Relaxed structures: TiSe2

Films of TiSe2 with (001) faces were cut to different thicknesses. Each has the bulk's composition, and bare surfaces. The in-plane lattice was held at the bulk's, and all atoms relaxed.

TiSe2 (Fd-3m), relaxed in vdW-DF3-opt2 (Quantum ESPRESSO):
{"group": "Fd-3m", "origin": 2, "cell": {"a": 10.139}, "sites": [["Se", "32e", 0.0019, 0.0019, 0.7481], ["Ti", "16c", 0, 0, 0]]}

The (001) surface of TiSe2 (Fd-3m), 5.0 Å film, relaxed in r2SCAN (our DFT code):
12
Lattice="7.2623 0 0 0 7.2623 0 0 0 15.5604" pbc="T T F"
Se 1.665 0 6.316
Se 5.597 0 6.316
Se 1.736 3.631 6.392
Se 5.527 3.631 6.392
Ti 0 2.005 6.85
Ti 0 5.257 6.85
Ti 2.005 0 8.711
Ti 5.257 0 8.711
Se 0 1.665 9.245
Se 3.631 1.736 9.168
Se 3.631 5.527 9.168
Se 0 5.597 9.245

The (001) surface of TiSe2 (Fd-3m), 5.0 Å film, relaxed in PBEsol (our DFT code):
12
Lattice="7.1035 0 0 0 7.1035 0 0 0 15.5604" pbc="T T F"
Se 1.647 0 6.305
Se 5.456 0 6.305
Se 1.754 3.552 6.426
Se 5.35 3.552 6.426
Ti 0 1.961 6.865
Ti 0 5.143 6.865
Ti 1.961 0 8.695
Ti 5.143 0 8.695
Se 3.552 1.754 9.134
Se 3.552 5.35 9.134
Se 0 1.647 9.255
Se 0 5.456 9.255

The (001) surface of TiSe2 (Fd-3m), 5.0 Å film, relaxed in vdW-DF3-opt2 (Quantum ESPRESSO):
12
Lattice="7.1694 0 0 0 7.1694 0 0 0 15.5604" pbc="T T F"
Se 1.667 0 6.302
Se 5.502 0 6.302
Se 1.758 3.585 6.401
Se 5.411 3.585 6.401
Ti 0 1.979 6.855
Ti 0 5.19 6.855
Ti 1.979 0 8.705
Ti 5.19 0 8.705
Se 3.585 1.758 9.16
Se 3.585 5.411 9.16
Se 0 1.667 9.259
Se 0 5.502 9.259

The (001) surface of TiSe2 (Fd-3m), 7.5 Å film, relaxed in r2SCAN (our DFT code):
18
Lattice="7.2623 0 0 0 7.2623 0 0 0 18.072" pbc="T T F"
Se 1.709 3.631 6.259
Se 5.553 3.631 6.259
Se 1.699 0 6.487
Se 5.563 0 6.487
Ti 0 1.962 6.771
Ti 0 5.301 6.771
Se 3.631 1.822 8.874
Se 3.631 5.441 8.874
Ti 1.816 0 9.036
Ti 5.447 0 9.036
Se 0 1.822 9.198
Se 0 5.441 9.198
Ti 3.631 1.962 11.301
Ti 3.631 5.301 11.301
Se 1.932 0 11.585
Se 5.33 0 11.585
Se 1.922 3.631 11.813
Se 5.341 3.631 11.813

The (001) surface of TiSe2 (Fd-3m), 7.5 Å film, relaxed in PBEsol (our DFT code):
18
Lattice="7.1035 0 0 0 7.1035 0 0 0 18.072" pbc="T T F"
Se 1.725 3.552 6.31
Se 5.378 3.552 6.31
Se 1.702 0 6.507
Se 5.401 0 6.507
Ti 0 1.913 6.802
Ti 0 5.191 6.802
Se 3.552 1.825 8.857
Se 3.552 5.278 8.857
Ti 1.776 0 9.036
Ti 5.328 0 9.036
Se 0 1.825 9.215
Se 0 5.278 9.215
Ti 3.552 1.913 11.27
Ti 3.552 5.191 11.27
Se 1.849 0 11.565
Se 5.254 0 11.565
Se 1.826 3.552 11.762
Se 5.277 3.552 11.762

The (001) surface of TiSe2 (Fd-3m), 7.5 Å film, relaxed in vdW-DF3-opt2 (Quantum ESPRESSO):
18
Lattice="7.1694 0 0 0 7.1694 0 0 0 18.072" pbc="T T F"
Se 1.733 3.585 6.276
Se 5.437 3.585 6.276
Se 1.713 0 6.488
Se 5.457 0 6.488
Ti 0 1.934 6.776
Ti 0 5.236 6.776
Se 3.585 1.838 8.869
Se 3.585 5.332 8.869
Ti 1.792 0 9.036
Ti 5.377 0 9.036
Se 0 1.838 9.204
Se 0 5.332 9.204
Ti 3.585 1.934 11.296
Ti 3.585 5.236 11.296
Se 1.872 0 11.584
Se 5.298 0 11.584
Se 1.852 3.585 11.796
Se 5.317 3.585 11.796

The (001) surface of TiSe2 (Fd-3m), 10.0 Å film, relaxed in r2SCAN (our DFT code):
24
Lattice="7.2623 0 0 0 7.2623 0 0 0 20.5837" pbc="T T F"
Se 1.722 3.631 6.254
Se 5.54 3.631 6.254
Se 1.705 0 6.432
Se 5.558 0 6.432
Ti 0 1.97 6.734
Ti 0 5.292 6.734
Ti 1.901 0 8.933
Ti 5.361 0 8.933
Se 3.631 1.822 9.015
Se 3.631 5.441 9.015
Se 0 1.783 9.135
Se 0 5.479 9.135
Se 1.848 3.631 11.449
Se 5.414 3.631 11.449
Se 1.809 0 11.569
Se 5.453 0 11.569
Ti 3.631 1.73 11.65
Ti 3.631 5.533 11.65
Ti 1.661 3.631 13.85
Ti 5.601 3.631 13.85
Se 3.631 1.926 14.152
Se 3.631 5.336 14.152
Se 0 1.909 14.329
Se 0 5.354 14.329

The (001) surface of TiSe2 (Fd-3m), 10.0 Å film, relaxed in PBEsol (our DFT code):
24
Lattice="7.1035 0 0 0 7.1035 0 0 0 20.5837" pbc="T T F"
Se 1.739 3.552 6.362
Se 5.365 3.552 6.362
Se 1.704 0 6.501
Se 5.399 0 6.501
Ti 0 1.91 6.798
Ti 0 5.194 6.798
Ti 1.847 0 9.019
Ti 5.257 0 9.019
Se 3.552 1.831 8.999
Se 3.552 5.272 8.999
Se 0 1.788 9.197
Se 0 5.316 9.197
Se 1.764 3.552 11.387
Se 5.34 3.552 11.387
Se 1.721 0 11.584
Se 5.383 0 11.584
Ti 3.552 1.705 11.565
Ti 3.552 5.399 11.565
Ti 1.642 3.552 13.786
Ti 5.462 3.552 13.786
Se 3.552 1.847 14.082
Se 3.552 5.256 14.082
Se 0 1.813 14.222
Se 0 5.291 14.222

The (001) surface of TiSe2 (Fd-3m), 10.0 Å film, relaxed in vdW-DF3-opt2 (Quantum ESPRESSO):
24
Lattice="7.1694 0 0 0 7.1694 0 0 0 20.5837" pbc="T T F"
Se 1.746 3.585 6.299
Se 5.423 3.585 6.299
Se 1.716 0 6.458
Se 5.453 0 6.458
Ti 0 1.936 6.757
Ti 0 5.233 6.757
Ti 1.871 0 8.98
Ti 5.298 0 8.98
Se 3.585 1.842 9.005
Se 3.585 5.327 9.005
Se 0 1.8 9.165
Se 0 5.369 9.165
Se 1.785 3.585 11.418
Se 5.385 3.585 11.418
Se 1.742 0 11.579
Se 5.427 0 11.579
Ti 3.585 1.714 11.604
Ti 3.585 5.456 11.604
Ti 1.648 3.585 13.826
Ti 5.521 3.585 13.826
Se 3.585 1.869 14.125
Se 3.585 5.301 14.125
Se 0 1.838 14.285
Se 0 5.331 14.285

The (001) surface of TiSe2 (Fd-3m), 12.6 Å film, relaxed in r2SCAN (our DFT code):
30
Lattice="7.2623 0 0 0 7.2623 0 0 0 23.0953" pbc="T T F"
Se 1.721 3.631 6.226
Se 5.542 3.631 6.226
Se 1.701 0 6.415
Se 5.562 0 6.415
Ti 0 1.967 6.706
Ti 0 5.295 6.706
Ti 1.882 0 8.937
Ti 5.38 0 8.937
Se 3.631 1.828 8.97
Se 3.631 5.435 8.97
Se 0 1.802 9.114
Se 0 5.461 9.114
Se 1.836 0 11.515
Se 5.427 0 11.515
Ti 3.631 1.816 11.548
Ti 3.631 5.447 11.548
Se 1.836 3.631 11.58
Se 5.427 3.631 11.58
Se 0 1.829 13.981
Se 0 5.433 13.981
Se 3.631 1.804 14.126
Se 3.631 5.459 14.126
Ti 1.882 3.631 14.158
Ti 5.38 3.631 14.158
Ti 0 1.664 16.39
Ti 0 5.598 16.39
Se 1.701 3.631 16.68
Se 5.562 3.631 16.68
Se 1.721 0 16.87
Se 5.542 0 16.87

The (001) surface of TiSe2 (Fd-3m), 12.6 Å film, relaxed in PBEsol (our DFT code):
30
Lattice="7.1035 0 0 0 7.1035 0 0 0 23.0953" pbc="T T F"
Se 1.737 3.552 6.347
Se 5.367 3.552 6.347
Se 1.706 0 6.498
Se 5.398 0 6.498
Ti 0 1.91 6.794
Ti 0 5.193 6.794
Ti 1.841 0 9.013
Ti 5.263 0 9.013
Se 3.552 1.834 8.996
Se 3.552 5.27 8.996
Se 0 1.797 9.197
Se 0 5.307 9.197
Ti 3.552 1.776 11.548
Se 1.748 3.552 11.538
Se 5.355 3.552 11.538
Ti 3.552 5.328 11.548
Se 1.748 0 11.557
Se 5.355 0 11.557
Se 0 1.755 13.898
Se 0 5.349 13.898
Se 3.552 1.718 14.099
Ti 1.841 3.552 14.083
Ti 5.263 3.552 14.083
Se 3.552 5.386 14.099
Ti 0 1.641 16.302
Ti 0 5.462 16.302
Se 1.706 3.552 16.597
Se 5.398 3.552 16.597
Se 1.737 0 16.748
Se 5.367 0 16.748

The (001) surface of TiSe2 (Fd-3m), 12.6 Å film, relaxed in vdW-DF3-opt2 (Quantum ESPRESSO):
30
Lattice="7.1694 0 0 0 7.1694 0 0 0 23.0953" pbc="T T F"
Se 1.745 3.585 6.287
Se 5.425 3.585 6.287
Se 1.716 0 6.448
Se 5.453 0 6.448
Ti 0 1.932 6.743
Ti 0 5.237 6.743
Ti 1.858 0 8.977
Ti 5.311 0 8.977
Se 3.585 1.843 8.977
Se 3.585 5.326 8.977
Se 0 1.81 9.16
Se 0 5.359 9.16
Se 1.772 0 11.545
Se 5.397 0 11.545
Ti 3.585 1.792 11.548
Ti 3.585 5.377 11.548
Se 1.772 3.585 11.55
Se 5.397 3.585 11.55
Se 0 1.774 13.936
Se 0 5.395 13.936
Se 3.585 1.741 14.118
Ti 1.858 3.585 14.118
Ti 5.311 3.585 14.118
Se 3.585 5.428 14.118
Ti 0 1.652 16.352
Ti 0 5.517 16.352
Se 1.716 3.585 16.647
Se 5.453 3.585 16.647
Se 1.745 0 16.809
Se 5.425 0 16.809
